Relaxed structures: PdCu

In PdCu, one Pd atom in 16 was replaced by Al, Ga or Mo. All runs used one cell of 32 atoms, in which the atoms and the lattice relaxed.

PdCu (Pm-3m), relaxed in vdW-DF3-opt2 (Quantum ESPRESSO):
{"group": "Pm-3m", "cell": {"a": 2.982}, "sites": [["Cu", "1b", 0.5, 0.5, 0.5], ["Pd", "1a", 0, 0, 0]]}

Al substituting for Pd in PdCu (Pm-3m), 1 in 16, relaxed in PBEsol (our DFT code):
{"group": "Fm-3m", "cell": {"a": 11.835}, "sites": [["Al", "4a", 0, 0, 0], ["Cu", "32f", 0.1245, 0.1245, 0.1245], ["Cu", "32f", 0.1248, 0.1248, 0.3752], ["Pd", "4b", 0, 0, 0.5], ["Pd", "8c", 0.25, 0.25, 0.25], ["Pd", "24d", 0, 0.25, 0.25], ["Pd", "24e", 0, 0, 0.2475]]}

Al substituting for Pd in PdCu (Pm-3m), 1 in 16, relaxed in r2SCAN (our DFT code):
{"group": "Fm-3m", "cell": {"a": 11.903}, "sites": [["Al", "4a", 0, 0, 0], ["Cu", "32f", 0.1245, 0.1245, 0.1245], ["Cu", "32f", 0.1247, 0.1247, 0.3753], ["Pd", "4b", 0, 0, 0.5], ["Pd", "8c", 0.25, 0.25, 0.25], ["Pd", "24d", 0, 0.25, 0.25], ["Pd", "24e", 0, 0, 0.2469]]}

Ga substituting for Pd in PdCu (Pm-3m), 1 in 16, relaxed in PBEsol (our DFT code):
{"group": "Fm-3m", "cell": {"a": 11.837}, "sites": [["Cu", "32f", 0.1241, 0.1241, 0.1241], ["Cu", "32f", 0.125, 0.125, 0.375], ["Ga", "4a", 0, 0, 0], ["Pd", "4b", 0, 0, 0.5], ["Pd", "8c", 0.25, 0.25, 0.25], ["Pd", "24d", 0, 0.25, 0.25], ["Pd", "24e", 0, 0, 0.249]]}

Ga substituting for Pd in PdCu (Pm-3m), 1 in 16, relaxed in vdW-DF3-opt2 (Quantum ESPRESSO):
{"group": "Fm-3m", "cell": {"a": 11.919}, "sites": [["Cu", "32f", 0.124, 0.124, 0.124], ["Cu", "32f", 0.125, 0.125, 0.375], ["Ga", "4a", 0, 0, 0], ["Pd", "4b", 0, 0, 0.5], ["Pd", "8c", 0.25, 0.25, 0.25], ["Pd", "24d", 0, 0.25, 0.25], ["Pd", "24e", 0, 0, 0.249]]}

Ga substituting for Pd in PdCu (Pm-3m), 1 in 16, relaxed in r2SCAN (our DFT code):
{"group": "Fm-3m", "cell": {"a": 11.906}, "sites": [["Cu", "32f", 0.1241, 0.1241, 0.1241], ["Cu", "32f", 0.1249, 0.1249, 0.3751], ["Ga", "4a", 0, 0, 0], ["Pd", "4b", 0, 0, 0.5], ["Pd", "8c", 0.25, 0.25, 0.25], ["Pd", "24d", 0, 0.25, 0.25], ["Pd", "24e", 0, 0, 0.2485]]}

Mo substituting for Pd in PdCu (Pm-3m), 1 in 16, spin-polarized, relaxed in PBEsol (our DFT code):
{"group": "Fm-3m", "cell": {"a": 11.85}, "sites": [["Cu", "32f", 0.1242, 0.1242, 0.3758], ["Cu", "32f", 0.1256, 0.1256, 0.1256], ["Mo", "4a", 0, 0, 0], ["Pd", "4b", 0, 0, 0.5], ["Pd", "8c", 0.25, 0.25, 0.25], ["Pd", "24d", 0, 0.25, 0.25], ["Pd", "24e", 0, 0, 0.2464]]}

Mo substituting for Pd in PdCu (Pm-3m), 1 in 16, spin-polarized, relaxed in r2SCAN (our DFT code) (doubtful):
{"group": "Fm-3m", "cell": {"a": 11.929}, "sites": [["Cu", "32f", 0.1243, 0.1243, 0.3757], ["Cu", "32f", 0.1261, 0.1261, 0.1261], ["Mo", "4a", 0, 0, 0], ["Pd", "4b", 0, 0, 0.5], ["Pd", "8c", 0.25, 0.25, 0.25], ["Pd", "24d", 0, 0.25, 0.25], ["Pd", "24e", 0, 0, 0.2466]]}
